Relaxed structures: Np2Rh2In

Films of Np2Rh2In with (100) faces were cut to different thicknesses. Each has the bulk's composition, and bare surfaces. The in-plane lattice was held at the bulk's, and all atoms relaxed.

Np2Rh2In (P4/mbm), spin-polarized, relaxed in PBEsol:
{"group": "P4/mbm", "cell": {"a": 7.48, "c": 3.548}, "sites": [["In", "2b", 0, 0, 0.5], ["Np", "4g", 0.1581, 0.6581, 0], ["Rh", "4h", 0.1435, 0.3565, 0.5]]}

Np2Rh2In (P4/mbm), spin-polarized, relaxed in r2SCAN:
{"group": "P4/mbm", "cell": {"a": 7.601, "c": 3.678}, "sites": [["In", "2b", 0, 0, 0.5], ["Np", "4g", 0.1693, 0.6693, 0], ["Rh", "4h", 0.1353, 0.3647, 0.5]]}

The (100) surface of Np2Rh2In (P4/mbm), 3.7 Å film, spin-polarized, relaxed in PBEsol:
5
Lattice="7.48 0 0 0 3.5479 0 0 0 15.3647" pbc="T T F"
Np 4.696 0 6.369
Rh 2.513 1.774 7.068
In 0 1.774 7.682
Rh 4.967 1.774 8.297
Np 2.784 0 8.996

The (100) surface of Np2Rh2In (P4/mbm), 3.7 Å film, spin-polarized, relaxed in r2SCAN:
5
Lattice="7.601 0 0 0 3.6773 0 0 0 15.3647" pbc="T T F"
Np 4.72 0 6.253
Rh 2.53 1.839 7.195
In 0 1.839 7.682
Rh 5.071 1.839 8.17
Np 2.881 0 9.112

The (100) surface of Np2Rh2In (P4/mbm), 7.5 Å film, spin-polarized, relaxed in PBEsol:
10
Lattice="7.48 0 0 0 3.5479 0 0 0 19.1046" pbc="T T F"
Np 4.771 0 6.579
Rh 2.738 1.774 6.827
In 0.031 1.774 7.565
Rh 4.883 1.774 8.739
Np 2.537 0 8.929
Np 6.277 0 10.176
Rh 1.143 1.774 10.366
In 3.771 1.774 11.54
Rh 6.478 1.774 12.277
Np 1.031 0 12.526

The (100) surface of Np2Rh2In (P4/mbm), 11.2 Å film, spin-polarized, relaxed in PBEsol:
15
Lattice="7.48 0 0 0 3.5479 0 0 0 22.8445" pbc="T T F"
Np 4.748 0 6.597
Rh 2.714 1.774 6.812
In 7.475 1.774 7.555
Rh 4.862 1.774 8.747
Np 2.486 0 8.917
Np 6.304 0 10.207
Rh 1.043 1.774 10.346
In 3.74 1.774 11.422
Rh 6.437 1.774 12.499
Np 1.176 0 12.637
Np 4.994 0 13.928
Rh 2.618 1.774 14.097
In 0.005 1.774 15.289
Rh 4.766 1.774 16.033
Np 2.732 0 16.248
